Relaxed structures: SnGe4Si

Films of SnGe4Si with (010) faces were cut to different thicknesses. Hydrogen caps every broken bond. Indices refer to the conventional cell of the ordered crystal (Cm). The in-plane lattice was held at the bulk's, and all atoms relaxed.

SnGe4Si (Cm), relaxed in HSE06:
{"group": "Cm", "cell": {"a": 13.561, "b": 4.088, "c": 5.788, "beta": 115.15}, "sites": [["Ge", "2a", 0.0021, 0.5, 0.2455], ["Ge", "2a", 0.158, 0.5, 0.6697], ["Ge", "2a", 0.1624, 0, 0.9165], ["Ge", "2a", 0.3336, 0, 0.309], ["Si", "2a", 0.0082, 0, 0.0203], ["Sn", "2a", 0.3357, 0.5, 0.589]]}

The (010) surface of SnGe4Si (Cm), 4.1 Å film, hydrogen-capped, relaxed in HSE06:
24
Lattice="12.275 0.0008 0 -0.0117 5.7878 0 0 0 17.7895" pbc="T T F"
H 8.148 0.566 6.271
H 10.494 3.796 6.599
H 0.017 0.526 6.738
H 4.097 0.564 6.746
H 5.884 3.795 6.675
H 2.026 3.646 6.757
Sn 8.152 1.497 7.716
Si 6.004 2.917 7.876
Ge 10.352 2.912 7.852
Ge 0.007 1.424 7.989
Ge 4.104 1.471 7.991
Ge 2.039 2.767 8.024
Ge 6.138 4.318 9.8
Ge 10.235 4.366 9.798
Ge 8.171 5.661 9.765
Ge 4.22 0.018 9.938
Si 12.147 0.024 9.913
Sn 2.008 4.39 10.074
H 8.169 0.753 11.032
H 10.228 3.459 11.044
H 12.027 0.901 11.115
H 6.149 3.42 11.051
H 4.362 0.901 11.191
H 2.004 3.46 11.519

The (010) surface of SnGe4Si (Cm), 4.1 Å film, hydrogen-capped, relaxed in PBEsol:
24
Lattice="12.2538 0.0001 0 -0.012 5.7751 0 0 0 17.7895" pbc="T T F"
H 8.135 0.56 6.266
H 10.484 3.797 6.593
H 0.021 0.514 6.74
H 4.083 0.549 6.75
H 5.864 3.799 6.666
H 2.023 3.642 6.76
Sn 8.138 1.497 7.717
Si 5.989 2.912 7.876
Ge 10.337 2.906 7.851
Ge 0.007 1.421 7.996
Ge 4.096 1.466 7.999
Ge 2.036 2.76 8.035
Ge 6.128 4.308 9.794
Ge 10.217 4.354 9.791
Ge 8.157 5.647 9.755
Ge 4.216 0.018 9.938
Si 12.122 0.025 9.914
Sn 2.005 4.384 10.072
H 8.156 0.755 11.03
H 6.142 3.402 11.05
H 10.204 3.437 11.04
H 11.997 0.911 11.124
H 4.364 0.909 11.197
H 2.002 3.447 11.524

The (010) surface of SnGe4Si (Cm), 4.1 Å film, hydrogen-capped, relaxed in r2SCAN:
24
Lattice="12.2659 0.0005 0 -0.0118 5.7835 0 0 0 17.7895" pbc="T T F"
H 8.147 0.561 6.274
H 10.493 3.794 6.607
H 0.014 0.529 6.747
H 5.873 3.796 6.675
H 4.091 0.564 6.753
H 2.024 3.634 6.76
Sn 8.146 1.497 7.718
Si 5.995 2.918 7.875
Ge 10.348 2.911 7.856
Ge 0.006 1.425 7.996
Ge 4.1 1.471 7.995
Ge 2.038 2.761 8.027
Ge 6.133 4.317 9.794
Ge 10.227 4.363 9.795
Ge 8.165 5.653 9.762
Ge 4.221 0.019 9.934
Si 12.134 0.027 9.914
Sn 2.008 4.389 10.072
H 8.163 0.742 11.029
H 6.142 3.421 11.043
H 10.218 3.456 11.036
H 12.012 0.905 11.115
H 4.366 0.902 11.183
H 2.008 3.452 11.515

The (010) surface of SnGe4Si (Cm), 6.1 Å film, hydrogen-capped, relaxed in HSE06:
30
Lattice="12.275 0.0008 0 -0.0117 5.7878 0 0 0 19.8308" pbc="T T F"
H 8.148 0.562 6.377
H 2.012 3.55 6.547
H 12.158 0.51 6.723
H 4.23 0.57 6.69
H 10.414 3.836 6.687
H 5.977 3.849 6.762
Sn 8.15 1.485 7.829
Ge 4.13 1.481 7.93
Ge 2.038 2.737 7.856
Ge 10.335 2.933 7.934
Ge 12.258 1.425 7.96
Si 6.022 2.945 7.95
Ge 4.187 0.058 9.915
Si 12.185 0.05 9.915
Ge 6.106 4.314 9.915
Sn 2.014 4.354 9.915
Ge 10.263 4.369 9.915
Ge 8.168 5.667 9.915
Ge 12.258 1.425 11.871
Ge 4.13 1.481 11.901
Si 6.022 2.945 11.881
Ge 10.335 2.933 11.896
Sn 8.15 1.485 12.002
Ge 2.038 2.737 11.974
H 12.158 0.51 13.108
H 4.23 0.57 13.141
H 5.977 3.849 13.069
H 10.414 3.836 13.144
H 2.012 3.55 13.284
H 8.148 0.562 13.454

The (010) surface of SnGe4Si (Cm), 6.1 Å film, hydrogen-capped, relaxed in PBEsol:
30
Lattice="12.2538 0.0001 0 -0.012 5.7751 0 0 0 19.8308" pbc="T T F"
H 8.135 0.557 6.378
H 2.007 3.544 6.545
H 12.13 0.498 6.723
H 4.228 0.556 6.691
H 10.397 3.838 6.689
H 5.967 3.856 6.759
Sn 8.136 1.483 7.839
Ge 4.124 1.477 7.936
Ge 2.034 2.727 7.864
Ge 10.319 2.927 7.942
Ge 12.235 1.421 7.967
Si 6.01 2.941 7.956
Ge 4.182 0.059 9.915
Si 12.162 0.05 9.915
Sn 2.01 4.343 9.915
Ge 6.095 4.305 9.915
Ge 10.245 4.359 9.915
Ge 8.154 5.651 9.915
Ge 12.235 1.421 11.864
Ge 4.124 1.477 11.895
Si 6.01 2.941 11.875
Ge 10.319 2.927 11.889
Sn 8.136 1.483 11.991
Ge 2.034 2.727 11.967
H 12.13 0.498 13.107
H 4.228 0.556 13.139
H 10.397 3.838 13.142
H 5.967 3.856 13.072
H 2.007 3.544 13.285
H 8.135 0.557 13.453

The (010) surface of SnGe4Si (Cm), 6.1 Å film, hydrogen-capped, relaxed in r2SCAN:
30
Lattice="12.2659 0.0005 0 -0.0118 5.7835 0 0 0 19.8308" pbc="T T F"
H 8.146 0.56 6.377
H 2.012 3.536 6.552
H 12.146 0.516 6.73
H 4.227 0.57 6.7
H 10.411 3.833 6.697
H 5.967 3.85 6.766
Sn 8.145 1.483 7.832
Ge 4.127 1.48 7.937
Ge 2.037 2.731 7.862
Ge 10.33 2.932 7.941
Ge 12.248 1.426 7.966
Si 6.014 2.945 7.953
Ge 4.187 0.058 9.915
Si 12.172 0.052 9.915
Ge 6.101 4.311 9.915
Sn 2.013 4.352 9.915
Ge 10.255 4.366 9.915
Ge 8.161 5.658 9.915
Ge 12.248 1.426 11.865
Ge 4.127 1.48 11.894
Si 6.014 2.945 11.878
Ge 10.33 2.932 11.89
Sn 8.145 1.483 11.999
Ge 2.037 2.731 11.969
H 12.146 0.516 13.101
H 4.227 0.57 13.131
H 10.411 3.833 13.134
H 5.967 3.85 13.065
H 2.012 3.536 13.279
H 8.146 0.56 13.454

The (010) surface of SnGe4Si (Cm), 8.2 Å film, hydrogen-capped, relaxed in HSE06:
36
Lattice="12.275 0.0008 0 -0.0117 5.7878 0 0 0 21.8721" pbc="T T F"
H 8.139 0.625 6.305
H 2.012 3.529 6.536
H 4.228 0.552 6.721
H 10.449 3.834 6.685
H 12.168 0.481 6.763
H 5.943 3.863 6.786
Sn 8.148 1.501 7.787
Ge 2.038 2.734 7.857
Ge 10.347 2.93 7.931
Ge 12.263 1.419 7.985
Ge 4.128 1.474 7.953
Si 6.011 2.945 7.964
Ge 4.184 0.062 9.95
Sn 2.012 4.348 9.919
Ge 6.105 4.312 9.934
Ge 10.266 4.37 9.911
Ge 8.168 5.66 9.855
Si 12.186 0.058 9.953
Ge 12.248 1.419 11.938
Si 6.043 2.952 11.919
Ge 10.316 2.956 11.922
Ge 4.135 1.476 11.961
Sn 8.155 1.455 11.953
Ge 2.037 2.766 12.017
Ge 4.215 0.035 13.941
Si 12.155 0.052 13.908
Ge 6.119 4.312 13.887
Ge 10.259 4.369 13.919
Ge 8.17 5.628 14.015
Sn 2.005 4.394 14.085
H 12.087 0.969 15.086
H 6.024 3.375 15.109
H 4.317 0.94 15.187
H 10.36 3.446 15.151
H 8.155 0.636 15.337
H 1.996 3.519 15.568

The (010) surface of SnGe4Si (Cm), 8.2 Å film, hydrogen-capped, relaxed in PBEsol:
36
Lattice="12.2538 0.0001 0 -0.012 5.7751 0 0 0 21.8721" pbc="T T F"
H 8.128 0.624 6.308
H 2.006 3.518 6.533
H 4.227 0.538 6.724
H 10.435 3.837 6.691
H 12.137 0.466 6.768
H 5.932 3.871 6.786
Sn 8.134 1.501 7.8
Ge 2.034 2.722 7.864
Ge 10.332 2.925 7.943
Ge 12.24 1.413 7.995
Ge 4.122 1.47 7.961
Si 5.999 2.942 7.973
Sn 2.008 4.338 9.92
Ge 6.094 4.304 9.938
Ge 10.248 4.361 9.917
Ge 8.154 5.645 9.859
Ge 4.178 0.062 9.953
Si 12.163 0.058 9.957
Ge 12.227 1.416 11.934
Si 6.03 2.945 11.915
Ge 10.299 2.949 11.919
Ge 4.127 1.473 11.956
Sn 8.141 1.45 11.952
Ge 2.034 2.757 12.013
Ge 4.211 0.037 13.929
Si 12.131 0.055 13.899
Ge 6.107 4.3 13.877
Ge 10.243 4.357 13.911
Ge 8.155 5.61 14.008
Sn 2.001 4.388 14.072
H 12.065 0.983 15.086
H 6.004 3.353 15.104
H 10.348 3.426 15.148
H 4.314 0.949 15.181
H 8.139 0.631 15.339
H 1.995 3.511 15.564

The (010) surface of SnGe4Si (Cm), 8.2 Å film, hydrogen-capped, relaxed in r2SCAN:
36
Lattice="12.2659 0.0005 0 -0.0118 5.7835 0 0 0 21.8721" pbc="T T F"
H 8.138 0.626 6.304
H 2.011 3.513 6.54
H 4.225 0.551 6.733
H 10.447 3.831 6.697
H 12.155 0.485 6.773
H 5.932 3.862 6.79
Sn 8.143 1.5 7.79
Ge 2.037 2.727 7.863
Ge 10.343 2.929 7.939
Ge 12.253 1.419 7.993
Ge 4.124 1.473 7.962
Si 6.002 2.946 7.968
Sn 2.011 4.345 9.92
Ge 6.1 4.31 9.935
Ge 10.259 4.367 9.914
Ge 8.163 5.652 9.855
Ge 4.183 0.063 9.953
Si 12.174 0.06 9.956
Ge 12.239 1.419 11.938
Si 6.035 2.951 11.916
Ge 10.31 2.955 11.92
Ge 4.132 1.475 11.958
Sn 8.149 1.454 11.952
Ge 2.036 2.76 12.017
Ge 4.216 0.037 13.933
Si 12.141 0.055 13.904
Ge 6.114 4.311 13.879
Ge 10.251 4.365 13.91
Ge 8.164 5.619 14.009
Sn 2.004 4.391 14.082
H 12.071 0.971 15.082
H 6.016 3.377 15.099
H 10.352 3.443 15.139
H 4.32 0.939 15.175
H 8.15 0.622 15.332
H 1.999 3.518 15.568
